Relaxed structures: Hf2MoRu

In Hf2MoRu, every Mo atom was replaced by V, Ta or W. Each began in the structure of Hf2MoRu, and the atoms and the lattice relaxed within its symmetry.

Hf2MoRu (P4/mmm), relaxed in LDA (VASP):
{"group": "P4/mmm", "cell": {"a": 3.202, "c": 6.499}, "sites": [["Hf", "2g", 0, 0, 0.2554], ["Mo", "1c", 0.5, 0.5, 0], ["Ru", "1d", 0.5, 0.5, 0.5]]}

Hf2MoRu (P4/mmm), relaxed in OFR2 (VASP):
{"group": "P4/mmm", "cell": {"a": 3.232, "c": 6.57}, "sites": [["Hf", "2g", 0, 0, 0.2557], ["Mo", "1c", 0.5, 0.5, 0], ["Ru", "1d", 0.5, 0.5, 0.5]]}

Hf2MoRu (P4/mmm), relaxed in rSCAN (VASP):
{"group": "P4/mmm", "cell": {"a": 3.245, "c": 6.604}, "sites": [["Hf", "2g", 0, 0, 0.2559], ["Mo", "1c", 0.5, 0.5, 0], ["Ru", "1d", 0.5, 0.5, 0.5]]}

Hf2VRu (P4/mmm), spin-polarized, not the ground state, relaxed in LDA (VASP) (doubtful):
{"group": "P4/mmm", "cell": {"a": 3.163, "c": 6.519}, "sites": [["Hf", "2g", 0, 0, 0.2548], ["Ru", "1d", 0.5, 0.5, 0.5], ["V", "1c", 0.5, 0.5, 0]]}

Hf2TaRu (P4/mmm), relaxed in LDA (VASP):
{"group": "P4/mmm", "cell": {"a": 3.184, "c": 6.888}, "sites": [["Hf", "2g", 0, 0, 0.27], ["Ru", "1d", 0.5, 0.5, 0.5], ["Ta", "1c", 0.5, 0.5, 0]]}

Hf2TaRu (P4/mmm), relaxed in OFR2 (VASP):
{"group": "P4/mmm", "cell": {"a": 3.205, "c": 7.026}, "sites": [["Hf", "2g", 0, 0, 0.272], ["Ru", "1d", 0.5, 0.5, 0.5], ["Ta", "1c", 0.5, 0.5, 0]]}

Hf2WRu (P4/mmm), relaxed in PBEsol (our DFT code):
{"group": "P4/mmm", "cell": {"a": 3.229, "c": 6.599}, "sites": [["Hf", "2g", 0, 0, 0.2571], ["Ru", "1d", 0.5, 0.5, 0.5], ["W", "1c", 0.5, 0.5, 0]]}

Hf2WRu (P4/mmm), relaxed in LDA (VASP):
{"group": "P4/mmm", "cell": {"a": 3.204, "c": 6.538}, "sites": [["Hf", "2g", 0, 0, 0.2571], ["Ru", "1d", 0.5, 0.5, 0.5], ["W", "1c", 0.5, 0.5, 0]]}

Hf2WRu (P4/mmm), relaxed in OFR2 (VASP):
{"group": "P4/mmm", "cell": {"a": 3.23, "c": 6.612}, "sites": [["Hf", "2g", 0, 0, 0.2573], ["Ru", "1d", 0.5, 0.5, 0.5], ["W", "1c", 0.5, 0.5, 0]]}

Hf2WRu (P4/mmm), relaxed in rSCAN (VASP):
{"group": "P4/mmm", "cell": {"a": 3.242, "c": 6.638}, "sites": [["Hf", "2g", 0, 0, 0.2569], ["Ru", "1d", 0.5, 0.5, 0.5], ["W", "1c", 0.5, 0.5, 0]]}
